Relaxed structures: WMo4

Biaxial strain was applied to WMo4 in the (001) plane. Positive strain is tensile. Indices refer to the conventional cell of the ordered crystal (Fmmm). On the cubic axes of the simpler crystal in which Mo and W aren't told apart, (001) is of the type {110}. The atoms and the rest of the lattice relaxed, so that the only stress is the imposed one.

WMo4 (Fmmm), relaxed in PBE (VASP):
{"group": "Fmmm", "cell": {"a": 3.167, "b": 4.484, "c": 22.37}, "sites": [["Mo", "8i", 0, 0, 0.2002], ["Mo", "8i", 0, 0, 0.3997], ["W", "4a", 0, 0, 0]]}

WMo4 (Fmmm), -1% biaxial strain in the (001) plane, relaxed in PBE (VASP):
{"group": "Fmmm", "cell": {"a": 3.135, "b": 4.439, "c": 22.569}, "sites": [["Mo", "8i", 0, 0, 0.2001], ["Mo", "8i", 0, 0, 0.3997], ["W", "4a", 0, 0, 0]]}

WMo4 (Fmmm), +1% biaxial strain in the (001) plane, relaxed in PBE (VASP):
{"group": "Fmmm", "cell": {"a": 3.199, "b": 4.529, "c": 22.176}, "sites": [["Mo", "8i", 0, 0, 0.2002], ["Mo", "8i", 0, 0, 0.3997], ["W", "4a", 0, 0, 0]]}

WMo4 (Fmmm), +2% biaxial strain in the (001) plane, relaxed in PBE (VASP):
{"group": "Fmmm", "cell": {"a": 3.23, "b": 4.574, "c": 21.977}, "sites": [["Mo", "8i", 0, 0, 0.2002], ["Mo", "8i", 0, 0, 0.3997], ["W", "4a", 0, 0, 0]]}

WMo4 (Fmmm), +2% biaxial strain in the (001) plane, other dimensions held, relaxed in PBE (VASP):
{"group": "Fmmm", "cell": {"a": 3.23, "b": 4.574, "c": 22.37}, "sites": [["Mo", "8i", 0, 0, 0.2002], ["Mo", "8i", 0, 0, 0.3998], ["W", "4a", 0, 0, 0]]}
